Relaxed structures: NbMoSe3Te

In NbMoSe3Te, one Nb atom in 4 was replaced by Sc or Fe. All runs used one cell of 24 atoms, in which the atoms and the lattice relaxed.

NbMoSe3Te (P3m1), relaxed in rev-vdW-DF2 (VASP):
{"group": "P3m1", "cell": {"a": 3.434, "c": 13.105}, "sites": [["Mo", "1a", 0, 0, 0.0104], ["Nb", "1a", 0, 0, 0.4819], ["Se", "1b", "1/3", "2/3", 0.3558], ["Se", "1c", "2/3", "1/3", 0.1346], ["Se", "1c", "2/3", "1/3", 0.8856], ["Te", "1b", "1/3", "2/3", 0.6317]]}

Sc substituting for Nb in NbMoSe3Te (P3m1), 1 in 4, relaxed in r2SCAN+rVV10 (VASP):
{"group": "P3m1", "cell": {"a": 6.92, "c": 13.299}, "sites": [["Mo", "1a", 0, 0, 0.9902], ["Mo", "3d", 0.5001, 0.0001, 0.9902], ["Nb", "3d", 0.016, 0.508, 0.5163], ["Sc", "1a", 0, 0, 0.529], ["Se", "1b", "1/3", "2/3", 0.1113], ["Se", "1b", "1/3", "2/3", 0.8694], ["Se", "1c", "2/3", "1/3", 0.6329], ["Se", "3d", 0.1703, 0.3406, 0.6435], ["Se", "3d", 0.3336, 0.1668, 0.8692], ["Se", "3d", 0.3336, 0.1668, 0.1114], ["Te", "1c", "2/3", "1/3", 0.3759], ["Te", "3d", 0.1675, 0.335, 0.3666]]}

Sc substituting for Nb in NbMoSe3Te (P3m1), 1 in 4, relaxed in rev-vdW-DF2 (VASP):
{"group": "P3m1", "cell": {"a": 6.888, "c": 13.196}, "sites": [["Mo", "1a", 0, 0, 0.9896], ["Mo", "3d", 0.5001, 0.0001, 0.9897], ["Nb", "3d", 0.0102, 0.5051, 0.5167], ["Sc", "1a", 0, 0, 0.53], ["Se", "1b", "1/3", "2/3", 0.1133], ["Se", "1b", "1/3", "2/3", 0.8667], ["Se", "1c", "2/3", "1/3", 0.6373], ["Se", "3d", 0.1706, 0.3413, 0.6462], ["Se", "3d", 0.3336, 0.1668, 0.1133], ["Se", "3d", 0.3336, 0.1668, 0.8664], ["Te", "1c", "2/3", "1/3", 0.3722], ["Te", "3d", 0.1666, 0.3332, 0.3646]]}

Fe substituting for Nb in NbMoSe3Te (P3m1), 1 in 4, relaxed in r2SCAN+rVV10 (VASP):
{"group": "P3m1", "cell": {"a": 6.817, "c": 13.278}, "sites": [["Fe", "1a", 0, 0, 0.5143], ["Mo", "1a", 0, 0, 0.9901], ["Mo", "3d", 0.5001, 0.0001, 0.9903], ["Nb", "3d", 0.5024, 0.0047, 0.5187], ["Se", "1b", "1/3", "2/3", 0.1132], ["Se", "1b", "1/3", "2/3", 0.8675], ["Se", "1c", "2/3", "1/3", 0.6437], ["Se", "3d", 0.1583, 0.3166, 0.6344], ["Se", "3d", 0.3332, 0.1666, 0.1128], ["Se", "3d", 0.3336, 0.1668, 0.8681], ["Te", "1c", "2/3", "1/3", 0.3693], ["Te", "3d", 0.1597, 0.3195, 0.3764]]}

Fe substituting for Nb in NbMoSe3Te (P3m1), 1 in 4, relaxed in rev-vdW-DF2 (VASP):
{"group": "P3m1", "cell": {"a": 6.8, "c": 13.156}, "sites": [["Fe", "1a", 0, 0, 0.5144], ["Mo", "1a", 0, 0, 0.99], ["Mo", "3d", 0.5001, 0.0001, 0.9902], ["Nb", "3d", 0.5031, 0.0062, 0.5187], ["Se", "1b", "1/3", "2/3", 0.1156], ["Se", "1b", "1/3", "2/3", 0.865], ["Se", "1c", "2/3", "1/3", 0.6469], ["Se", "3d", 0.1585, 0.317, 0.6369], ["Se", "3d", 0.3331, 0.1666, 0.1151], ["Se", "3d", 0.3337, 0.1668, 0.8658], ["Te", "1c", "2/3", "1/3", 0.3665], ["Te", "3d", 0.16, 0.32, 0.374]]}
